Relaxed structures: HfZr2Pt4Sb4

In HfZr2Pt4Sb4, every Sb atom was replaced by As or Bi. Each began in the structure of HfZr2Pt4Sb4, and the atoms and the lattice relaxed within its symmetry.

HfZr2Pt4Sb4 (I-42m), relaxed in PBEsol (VASP):
{"group": "I-42m", "cell": {"a": 6.328, "c": 12.451}, "sites": [["Hf", "2a", 0, 0, 0], ["Pt", "8i", 0.2345, 0.2345, 0.8707], ["Sb", "4c", 0, 0.5, 0], ["Sb", "4e", 0, 0, 0.2664], ["Zr", "4d", 0, 0.5, 0.25]]}

HfZr2Pt4As4 (I-42m), relaxed in PBEsol (VASP):
{"group": "I-42m", "cell": {"a": 6.116, "c": 11.989}, "sites": [["As", "4c", 0, 0.5, 0], ["As", "4e", 0, 0, 0.2604], ["Hf", "2a", 0, 0, 0], ["Pt", "8i", 0.2422, 0.2422, 0.8728], ["Zr", "4d", 0, 0.5, 0.25]]}

HfZr2Pt4As4 (I-42m), relaxed in r2SCAN (VASP):
{"group": "I-42m", "cell": {"a": 6.151, "c": 12.059}, "sites": [["As", "4c", 0, 0.5, 0], ["As", "4e", 0, 0, 0.2603], ["Hf", "2a", 0, 0, 0], ["Pt", "8i", 0.241, 0.241, 0.8724], ["Zr", "4d", 0, 0.5, 0.25]]}

HfZr2Pt4Bi4 (I-42m), relaxed in PBEsol (VASP):
{"group": "I-42m", "cell": {"a": 6.479, "c": 12.633}, "sites": [["Bi", "4c", 0, 0.5, 0], ["Bi", "4e", 0, 0, 0.2749], ["Hf", "2a", 0, 0, 0], ["Pt", "8i", 0.2279, 0.2279, 0.8693], ["Zr", "4d", 0, 0.5, 0.25]]}

HfZr2Pt4Bi4 (I-42m), relaxed in r2SCAN (VASP):
{"group": "I-42m", "cell": {"a": 6.521, "c": 12.709}, "sites": [["Bi", "4c", 0, 0.5, 0], ["Bi", "4e", 0, 0, 0.275], ["Hf", "2a", 0, 0, 0], ["Pt", "8i", 0.2272, 0.2272, 0.869], ["Zr", "4d", 0, 0.5, 0.25]]}

HfZr2Pt4Bi4 (I-42m), held on the lattice of HfZr2Pt4Sb4, relaxed in HSE06 (VASP):
{"group": "I-42m", "cell": {"a": 6.337, "c": 12.484}, "sites": [["Bi", "4c", 0, 0.5, 0], ["Bi", "4e", 0, 0, 0.2728], ["Hf", "2a", 0, 0, 0], ["Pt", "8i", 0.2313, 0.2313, 0.8708], ["Zr", "4d", 0, 0.5, 0.25]]}

HfZr2Pt4Bi4 (I-42m), held on the lattice of HfZr2Pt4Sb4, relaxed in PBEsol (VASP):
{"group": "I-42m", "cell": {"a": 6.328, "c": 12.451}, "sites": [["Bi", "4c", 0, 0.5, 0], ["Bi", "4e", 0, 0, 0.2746], ["Hf", "2a", 0, 0, 0], ["Pt", "8i", 0.23, 0.23, 0.8705], ["Zr", "4d", 0, 0.5, 0.25]]}

HfZr2Pt4Bi4 (I-42m), held on the lattice of HfZr2Pt4Sb4, relaxed in r2SCAN (VASP):
{"group": "I-42m", "cell": {"a": 6.367, "c": 12.526}, "sites": [["Bi", "4c", 0, 0.5, 0], ["Bi", "4e", 0, 0, 0.2748], ["Hf", "2a", 0, 0, 0], ["Pt", "8i", 0.2294, 0.2294, 0.8703], ["Zr", "4d", 0, 0.5, 0.25]]}
